Relaxed structures: TaNbO5

The Nb and Ta atoms of TaNbO5 were arranged in different patterns on the sites that they share. All patterns used one cell of 14 atoms with 4 of these sites, and the atoms and the lattice relaxed.

TaNbO5 (P2/m), relaxed in PBEsol (Quantum ESPRESSO):
{"group": "P2/m", "cell": {"a": 3.829, "b": 3.848, "c": 13.004, "beta": 90.67}, "sites": [["Nb", "2m", 0.2463, 0, 0.6045], ["O", "2m", 0.2408, 0, 0.7504], ["O", "2m", 0.2457, 0, 0.4347], ["O", "2m", 0.2526, 0, 0.0648], ["O", "2n", 0.2457, 0.5, 0.8995], ["O", "2n", 0.2692, 0.5, 0.6003], ["Ta", "2m", 0.2459, 0, 0.8962]]}

TaNbO5 (Pmmm), relaxed in PBEsol (Quantum ESPRESSO) (doubtful: the cells may differ in a second way, such as a distortion that only some of them made, so their differences needn't come from the stated change):
{"group": "Pmmm", "cell": {"a": 3.827, "b": 3.851, "c": 13.004}, "sites": [["Nb", "2s", 0.5, 0, 0.146], ["O", "1b", 0.5, 0, 0], ["O", "1c", 0, 0, 0.5], ["O", "2q", 0, 0, 0.1857], ["O", "2r", 0, 0.5, 0.3499], ["O", "2s", 0.5, 0, 0.3159], ["O", "2t", 0.5, 0.5, 0.1494], ["Ta", "2q", 0, 0, 0.3543]]}

TaNbO5 (Amm2), relaxed in PBEsol (Quantum ESPRESSO) (doubtful: the cells may differ in a second way, such as a distortion that only some of them made, so their differences needn't come from the stated change):
{"group": "Amm2", "cell": {"a": 3.849, "b": 3.829, "c": 13.005}, "sites": [["Nb", "2a", 0, 0, 0.3413], ["O", "2a", 0, 0, 0.1688], ["O", "2a", 0, 0, 0.485], ["O", "2a", 0, 0, 0.799], ["O", "2b", 0.5, 0, 0.3332], ["O", "2b", 0.5, 0, 0.632], ["Ta", "2a", 0, 0, 0.6331]]}
